Relaxed structures: CuGaSe2

The amount of Si in CuGaSe2 was varied, by putting it in place of one Ga atom in cells of 40 and 16 atoms. In each cell the atoms and the lattice relaxed.

Si substituting for Ga in CuGaSe2 (I-42d), 10% Si, relaxed in r2SCAN (VASP):
{"group": "I-4", "cell": {"a": 12.549, "c": 11.143}, "sites": [["Cu", "2b", 0, 0, 0.5], ["Cu", "2d", 0, 0.5, 0.75], ["Cu", "8g", 0.0988, 0.7993, 0.2489], ["Cu", "8g", 0.0997, 0.3005, 0.0003], ["Ga", "2a", 0, 0, 0], ["Ga", "8g", 0.0998, 0.8001, 0.7501], ["Ga", "8g", 0.1008, 0.298, 0.5021], ["Se", "8g", 0.0485, 0.1491, 0.3751], ["Se", "8g", 0.05, 0.6507, 0.1239], ["Se", "8g", 0.0504, 0.6486, 0.6252], ["Se", "8g", 0.0519, 0.1508, 0.8753], ["Se", "8g", 0.2472, 0.7481, 0.3733], ["Si", "2c", 0, 0.5, 0.25]]}

Si substituting for Ga in CuGaSe2 (I-42d), 10% Si, relaxed in PBEsol (GPAW):
{"group": "I-4", "cell": {"a": 12.502, "c": 11.148}, "sites": [["Cu", "2b", 0, 0, 0.5], ["Cu", "2d", 0, 0.5, 0.75], ["Cu", "8g", 0.0992, 0.799, 0.2493], ["Cu", "8g", 0.0998, 0.3008, 0.0009], ["Ga", "2a", 0, 0, 0], ["Ga", "8g", 0.0992, 0.8001, 0.7503], ["Ga", "8g", 0.1001, 0.2979, 0.5016], ["Se", "8g", 0.0463, 0.1478, 0.3747], ["Se", "8g", 0.0486, 0.6512, 0.1256], ["Se", "8g", 0.0516, 0.6462, 0.6251], ["Se", "8g", 0.0546, 0.152, 0.8758], ["Se", "8g", 0.2458, 0.7474, 0.3738], ["Si", "2c", 0, 0.5, 0.25]]}

Si substituting for Ga in CuGaSe2 (I-42d), 25% Si, relaxed in r2SCAN (VASP):
16
Lattice="-2.8092 -2.8124 -5.5724 -2.8092 -2.8124 5.5724 -5.6264 5.6327 0" pbc="T T T"
Se -4.183 -1.427 -4.177
Se -7.054 1.37 -4.177
Ga -5.62 -2.81 -2.773
Cu -8.434 0.006 -2.761
Se -7.036 -1.392 -1.376
Se -1.417 -1.348 -1.418
Se -9.831 1.403 -1.376
Se -4.205 1.352 -1.418
Ga -2.813 -2.77 -0.001
Cu -5.643 0.028 0.003
Ga -2.809 2.774 -0.001
Cu -5.606 5.609 0.003
Se -4.248 -1.381 1.395
Se -7.004 1.454 1.395
Cu -5.62 -2.81 2.755
Si -8.434 0.006 2.781

Si substituting for Ga in CuGaSe2 (I-42d), 25% Si, relaxed in PBEsol (GPAW):
16
Lattice="-2.7989 -2.8034 -5.5747 -2.7989 -2.8034 5.5747 -5.5905 5.5995 0" pbc="T T T"
Se -4.133 -1.436 -4.181
Se -7.041 1.365 -4.159
Ga -5.596 -2.805 -2.774
Cu -8.391 -0.006 -2.751
Se -6.996 -1.363 -1.373
Se -1.385 -1.341 -1.433
Se -4.209 1.338 -1.433
Se -9.786 1.352 -1.373
Ga -2.804 -2.766 0
Cu -5.617 0.028 0
Ga -2.79 2.763 0
Cu -5.568 5.568 0
Se -4.26 -1.371 1.393
Se -6.943 1.427 1.415
Cu -5.596 -2.805 2.757
Si -8.391 -0.006 2.765
